Relaxed structures: ScAl2

In ScAl2, every Sc atom was replaced by Ti, Y or Zr. Each began in the structure of ScAl2, and the atoms and the lattice relaxed within its symmetry.

ScAl2 (P63/mmc), relaxed in vdW-DF-cx (VASP):
{"group": "P6_3/mmc", "cell": {"a": 5.328, "c": 8.739}, "sites": [["Al", "2a", 0, 0, 0], ["Al", "6h", 0.1711, 0.3423, 0.75], ["Sc", "4f", "1/3", "2/3", 0.0669]]}

ScAl2 (P63/mmc), relaxed in BEEF-vdW (VASP):
{"group": "P6_3/mmc", "cell": {"a": 5.34, "c": 8.772}, "sites": [["Al", "2a", 0, 0, 0], ["Al", "6h", 0.171, 0.3419, 0.75], ["Sc", "4f", "1/3", "2/3", 0.0668]]}

ScAl2 (P63/mmc), relaxed in revTPSS (VASP):
{"group": "P6_3/mmc", "cell": {"a": 5.317, "c": 8.736}, "sites": [["Al", "2a", 0, 0, 0], ["Al", "6h", 0.1709, 0.3418, 0.75], ["Sc", "4f", "1/3", "2/3", 0.0666]]}

ScAl2 (P63/mmc), relaxed in HSEsol+SOC (our DFT code):
{"group": "P6_3/mmc", "cell": {"a": 5.306, "c": 8.73}, "sites": [["Al", "2a", 0, 0, 0], ["Al", "6h", 0.171, 0.342, 0.75], ["Sc", "4f", "1/3", "2/3", 0.0669]]}

TiAl2 (P63/mmc), relaxed in vdW-DF-cx (VASP):
{"group": "P6_3/mmc", "cell": {"a": 5.115, "c": 8.377}, "sites": [["Al", "2a", 0, 0, 0], ["Al", "6h", 0.1716, 0.3431, 0.75], ["Ti", "4f", "1/3", "2/3", 0.0645]]}

TiAl2 (P63/mmc), relaxed in BEEF-vdW (VASP):
{"group": "P6_3/mmc", "cell": {"a": 5.131, "c": 8.409}, "sites": [["Al", "2a", 0, 0, 0], ["Al", "6h", 0.1714, 0.3429, 0.75], ["Ti", "4f", "1/3", "2/3", 0.0645]]}

TiAl2 (P63/mmc), relaxed in revTPSS (VASP):
{"group": "P6_3/mmc", "cell": {"a": 5.103, "c": 8.359}, "sites": [["Al", "2a", 0, 0, 0], ["Al", "6h", 0.1715, 0.343, 0.75], ["Ti", "4f", "1/3", "2/3", 0.0643]]}

TiAl2 (P63/mmc), relaxed in HSEsol+SOC (our DFT code):
{"group": "P6_3/mmc", "cell": {"a": 5.083, "c": 8.293}, "sites": [["Al", "2a", 0, 0, 0], ["Al", "6h", 0.1719, 0.3438, 0.75], ["Ti", "4f", "1/3", "2/3", 0.0641]]}

YAl2 (P63/mmc), relaxed in r2SCAN (our DFT code):
{"group": "P6_3/mmc", "cell": {"a": 5.516, "c": 9.208}, "sites": [["Al", "2a", 0, 0, 0], ["Al", "6h", 0.1698, 0.3396, 0.75], ["Y", "4f", "1/3", "2/3", 0.067]]}

YAl2 (P63/mmc), relaxed in PBEsol (our DFT code):
{"group": "P6_3/mmc", "cell": {"a": 5.489, "c": 9.136}, "sites": [["Al", "2a", 0, 0, 0], ["Al", "6h", 0.1702, 0.3404, 0.75], ["Y", "4f", "1/3", "2/3", 0.0672]]}

YAl2 (P63/mmc), relaxed in vdW-DF-cx (VASP):
{"group": "P6_3/mmc", "cell": {"a": 5.501, "c": 9.161}, "sites": [["Al", "2a", 0, 0, 0], ["Al", "6h", 0.1703, 0.3405, 0.75], ["Y", "4f", "1/3", "2/3", 0.0671]]}

YAl2 (P63/mmc), relaxed in BEEF-vdW (VASP):
{"group": "P6_3/mmc", "cell": {"a": 5.521, "c": 9.206}, "sites": [["Al", "2a", 0, 0, 0], ["Al", "6h", 0.17, 0.3401, 0.75], ["Y", "4f", "1/3", "2/3", 0.0671]]}

YAl2 (P63/mmc), relaxed in revTPSS (VASP):
{"group": "P6_3/mmc", "cell": {"a": 5.501, "c": 9.162}, "sites": [["Al", "2a", 0, 0, 0], ["Al", "6h", 0.1701, 0.3401, 0.75], ["Y", "4f", "1/3", "2/3", 0.0671]]}

YAl2 (P63/mmc), relaxed in HSE06 (our DFT code):
{"group": "P6_3/mmc", "cell": {"a": 5.517, "c": 9.251}, "sites": [["Al", "2a", 0, 0, 0], ["Al", "6h", 0.1699, 0.3398, 0.75], ["Y", "4f", "1/3", "2/3", 0.0675]]}

YAl2 (P63/mmc), relaxed in HSEsol+SOC (our DFT code):
{"group": "P6_3/mmc", "cell": {"a": 5.486, "c": 9.175}, "sites": [["Al", "2a", 0, 0, 0], ["Al", "6h", 0.1701, 0.3401, 0.75], ["Y", "4f", "1/3", "2/3", 0.0674]]}

ZrAl2 (P63/mmc), relaxed in vdW-DF-cx (VASP):
{"group": "P6_3/mmc", "cell": {"a": 5.267, "c": 8.729}, "sites": [["Al", "2a", 0, 0, 0], ["Al", "6h", 0.1708, 0.3416, 0.75], ["Zr", "4f", "1/3", "2/3", 0.065]]}

ZrAl2 (P63/mmc), relaxed in BEEF-vdW (VASP):
{"group": "P6_3/mmc", "cell": {"a": 5.288, "c": 8.769}, "sites": [["Al", "2a", 0, 0, 0], ["Al", "6h", 0.1707, 0.3413, 0.75], ["Zr", "4f", "1/3", "2/3", 0.065]]}

ZrAl2 (P63/mmc), relaxed in revTPSS (VASP):
{"group": "P6_3/mmc", "cell": {"a": 5.262, "c": 8.72}, "sites": [["Al", "2a", 0, 0, 0], ["Al", "6h", 0.1707, 0.3414, 0.75], ["Zr", "4f", "1/3", "2/3", 0.0649]]}

ZrAl2 (P63/mmc), relaxed in HSE06 (our DFT code):
{"group": "P6_3/mmc", "cell": {"a": 5.273, "c": 8.74}, "sites": [["Al", "2a", 0, 0, 0], ["Al", "6h", 0.171, 0.3419, 0.75], ["Zr", "4f", "1/3", "2/3", 0.0653]]}

ZrAl2 (P63/mmc), relaxed in HSEsol+SOC (our DFT code):
{"group": "P6_3/mmc", "cell": {"a": 5.245, "c": 8.69}, "sites": [["Al", "2a", 0, 0, 0], ["Al", "6h", 0.171, 0.342, 0.75], ["Zr", "4f", "1/3", "2/3", 0.0652]]}

TiAl2 (P63/mmc), held on the lattice of ScAl2, relaxed in r2SCAN (our DFT code):
{"group": "P6_3/mmc", "cell": {"a": 5.331, "c": 8.761}, "sites": [["Al", "2a", 0, 0, 0], ["Al", "6h", 0.1714, 0.3429, 0.75], ["Ti", "4f", "1/3", "2/3", 0.0647]]}

TiAl2 (P63/mmc), held on the lattice of ScAl2, relaxed in PBEsol (our DFT code):
{"group": "P6_3/mmc", "cell": {"a": 5.312, "c": 8.721}, "sites": [["Al", "2a", 0, 0, 0], ["Al", "6h", 0.1715, 0.3431, 0.75], ["Ti", "4f", "1/3", "2/3", 0.065]]}

TiAl2 (P63/mmc), held on the lattice of ScAl2, relaxed in vdW-DF-cx (VASP):
{"group": "P6_3/mmc", "cell": {"a": 5.327, "c": 8.74}, "sites": [["Al", "2a", 0, 0, 0], ["Al", "6h", 0.1716, 0.3433, 0.75], ["Ti", "4f", "1/3", "2/3", 0.0651]]}

TiAl2 (P63/mmc), held on the lattice of ScAl2, relaxed in BEEF-vdW (VASP):
{"group": "P6_3/mmc", "cell": {"a": 5.34, "c": 8.772}, "sites": [["Al", "2a", 0, 0, 0], ["Al", "6h", 0.1714, 0.3429, 0.75], ["Ti", "4f", "1/3", "2/3", 0.0651]]}

TiAl2 (P63/mmc), held on the lattice of ScAl2, relaxed in revTPSS (VASP):
{"group": "P6_3/mmc", "cell": {"a": 5.317, "c": 8.735}, "sites": [["Al", "2a", 0, 0, 0], ["Al", "6h", 0.1715, 0.343, 0.75], ["Ti", "4f", "1/3", "2/3", 0.0648]]}

TiAl2 (P63/mmc), held on the lattice of ScAl2, relaxed in HSE06 (our DFT code):
{"group": "P6_3/mmc", "cell": {"a": 5.335, "c": 8.791}, "sites": [["Al", "2a", 0, 0, 0], ["Al", "6h", 0.1717, 0.3435, 0.75], ["Ti", "4f", "1/3", "2/3", 0.0644]]}

TiAl2 (P63/mmc), held on the lattice of ScAl2, relaxed in HSEsol+SOC (our DFT code):
{"group": "P6_3/mmc", "cell": {"a": 5.306, "c": 8.73}, "sites": [["Al", "2a", 0, 0, 0], ["Al", "6h", 0.1718, 0.3436, 0.75], ["Ti", "4f", "1/3", "2/3", 0.0644]]}
